HfCrAs4 (Cm)

This crystal was modelled from HfMoAs4 (Cm; itself made from NbAs2 by substitution) by replacing Mo by Cr.

How was it computed?
The geometry is from PBEsol (VASP, 500 eV cutoff) under symmetry constraints. Values from the machine-learned potential PET-OMat-S follow a separate relaxation.

Computing times, on virtual CPUs of a shared server
Method | k-points | One run
PBEsol (VASP) | 13×13×6 | 2.2 min on 6 CPUs
MS2 (VASP) | 13×13×6 | 6.9 min on 4 CPUs
PET-OMat-S | n/a | under 1 s on 1 CPU
One run is the wall time to compute the 6-atom cell from scratch, at fixed geometry with those k-points, plus any analysis of its bands, orbitals and charges, which differs between methods.

The properties listed below are for a state with no moment on Cr.

What does the calculation predict?
Formation energy (eV/atom): PBEsol gives −0.413, PET-OMat-S gives −0.341
Volume per atom (Å³): PBEsol gives 17.07, PET-OMat-S gives 17.84
Bulk modulus (GPa): PET-OMat-S gives 121

It has no band gap in PBEsol.

What is known of its stability?
At 0 K, PET-OMat-S finds no imaginary vibration in a supercell of 48 atoms.

Where are the atoms?
The crystal is monoclinic (Cm). Its primitive cell in POSCAR format:
HfCrAs4
1.0
4.5952 -1.6507 0.0162
4.5952 1.6507 0.0162
-3.7599 0 6.7385
As Cr Hf
4 1 1
Direct
0.8417 0.8417 0.447
0.1321 0.1321 0.5071
0.6126 0.6126 0.9238
0.411 0.411 0.1197
0.1558 0.1558 0.1971
0.8467 0.8467 0.8053